Relaxed structures: BiVO4

In BiVO4, one V atom in 4 was replaced by Zr or Hf. All runs used one cell of 24 atoms, in which the atoms and the lattice relaxed.

Zr substituting for V in BiVO4 (I41/a), 1 in 4, relaxed in r2SCAN:
24
Lattice="0.126 -5.7005 3.7409 -0.126 -5.7005 -3.7409 7.2771 0 0.2196" pbc="T T T"
O 4.378 -5.279 -3.225
Zr 2.634 -6.958 -2.723
O 0.891 -5.279 -2.222
O 5.839 -9.068 -1.135
O 2.396 -3.311 -1.116
O 3.264 -6.201 -0.954
V 1.003 -4.294 -0.834
Bi 4.55 -4.238 -0.733
O 2.998 -9.012 -0.59
O 6.833 -3.368 -0.351
O 6.128 -6.187 -0.29
O 0.568 -8.037 0.624
O 1.338 -5.145 0.638
O 4.343 -2.413 0.59
Bi 2.76 -7.095 1.018
V 6.399 -7.098 1.127
Bi 6.399 -1.611 1.127
O 4.953 -8.037 1.411
O 4.183 -5.145 1.397
O 1.178 -2.413 1.445
O 6.669 -6.187 2.545
Bi 0.971 -4.238 2.768
V 4.518 -4.294 2.869
O 2.257 -6.201 2.989

Zr substituting for V in BiVO4 (I41/a), 1 in 4, relaxed in PBEsol:
24
Lattice="0.0875 -5.6702 3.7138 -0.0875 -5.6702 -3.7138 7.2719 0 0.1432" pbc="T T T"
O 4.481 -5.246 -3.198
Zr 2.661 -6.96 -2.732
O 0.842 -5.246 -2.265
O 5.86 -9.031 -1.168
O 2.384 -3.282 -1.123
O 3.235 -6.135 -0.998
V 0.99 -4.275 -0.856
Bi 4.56 -4.236 -0.789
O 3.027 -8.952 -0.626
O 6.095 -6.156 -0.385
O 6.822 -3.36 -0.438
O 4.347 -2.397 0.543
O 0.54 -7.999 0.612
O 1.306 -5.142 0.613
Bi 2.749 -7.05 0.982
V 6.385 -7.059 1.054
Bi 6.385 -1.549 1.054
O 4.958 -7.999 1.353
O 4.192 -5.142 1.351
O 1.151 -2.397 1.421
O 6.674 -6.156 2.492
V 4.508 -4.275 2.82
Bi 0.938 -4.236 2.754
O 2.263 -6.135 2.963

Hf substituting for V in BiVO4 (I41/a), 1 in 4, relaxed in r2SCAN (doubtful):
24
Lattice="0.1488 -5.707 3.751 -0.1488 -5.707 -3.751 7.2375 0 0.2648" pbc="T T T"
O 4.297 -5.306 -3.207
Hf 2.602 -6.913 -2.714
O 0.908 -5.306 -2.22
O 5.797 -9.076 -1.106
O 2.377 -3.33 -1.133
O 3.255 -6.227 -0.927
V 0.995 -4.313 -0.831
Bi 4.512 -4.23 -0.693
O 2.977 -9.037 -0.544
O 6.794 -3.369 -0.307
O 6.112 -6.183 -0.248
O 0.575 -8.041 0.63
O 1.341 -5.143 0.647
O 4.293 -2.408 0.622
Bi 2.751 -7.117 1.037
V 6.37 -7.091 1.169
Bi 6.37 -1.624 1.169
O 4.927 -8.041 1.444
O 4.162 -5.143 1.427
O 1.21 -2.408 1.452
O 6.628 -6.183 2.587
Bi 0.99 -4.23 2.767
V 4.508 -4.313 2.905
O 2.247 -6.227 3.001

Hf substituting for V in BiVO4 (I41/a), 1 in 4, relaxed in PBEsol:
24
Lattice="0.1094 -5.6741 3.7257 -0.1094 -5.6741 -3.7257 7.2335 0 0.1872" pbc="T T T"
O 4.405 -5.27 -3.183
Hf 2.63 -6.907 -2.724
O 0.856 -5.27 -2.265
O 5.817 -9.035 -1.139
O 2.368 -3.301 -1.143
O 3.222 -6.147 -0.97
V 0.984 -4.292 -0.854
Bi 4.523 -4.227 -0.752
O 3.002 -8.975 -0.579
O 6.787 -3.361 -0.396
O 6.076 -6.153 -0.345
O 0.547 -8.001 0.614
O 1.307 -5.139 0.625
O 4.297 -2.392 0.578
Bi 2.74 -7.067 1.002
V 6.357 -7.052 1.095
Bi 6.357 -1.563 1.095
O 4.933 -8.001 1.39
O 4.173 -5.139 1.379
O 1.183 -2.392 1.425
O 6.638 -6.153 2.535
Bi 0.957 -4.227 2.755
V 4.496 -4.292 2.857
O 2.257 -6.147 2.973
